Relaxed structures: SSeI4

Hydrostatic pressure was applied to SSeI4. The atoms and the lattice relaxed at each pressure.

SSeI4 (Cmmm), unstable to distortion according to a learned potential, relaxed in rev-vdW-DF2 (VASP):
{"group": "Cmmm", "cell": {"a": 10.96, "b": 11.073, "c": 3.832}, "sites": [["I", "4g", 0.1773, 0.5, 0], ["I", "4j", 0, 0.1866, 0.5], ["S", "2c", 0, 0.5, 0.5], ["Se", "2a", 0, 0, 0]]}

SSeI4 (Cmmm), at 0.5 GPa, relaxed in rev-vdW-DF2 (VASP):
{"group": "Cmmm", "cell": {"a": 10.799, "b": 10.909, "c": 3.808}, "sites": [["I", "4g", 0.1805, 0.5, 0], ["I", "4j", 0, 0.1898, 0.5], ["S", "2c", 0, 0.5, 0.5], ["Se", "2a", 0, 0, 0]]}

SSeI4 (Cmmm), at 1 GPa, relaxed in rev-vdW-DF2 (VASP):
{"group": "Cmmm", "cell": {"a": 10.676, "b": 10.783, "c": 3.785}, "sites": [["I", "4g", 0.1832, 0.5, 0], ["I", "4j", 0, 0.1924, 0.5], ["S", "2c", 0, 0.5, 0.5], ["Se", "2a", 0, 0, 0]]}

SSeI4 (Cmmm), at 2 GPa, relaxed in rev-vdW-DF2 (VASP):
{"group": "Cmmm", "cell": {"a": 10.485, "b": 10.596, "c": 3.744}, "sites": [["I", "4g", 0.1876, 0.5, 0], ["I", "4j", 0, 0.1967, 0.5], ["S", "2c", 0, 0.5, 0.5], ["Se", "2a", 0, 0, 0]]}
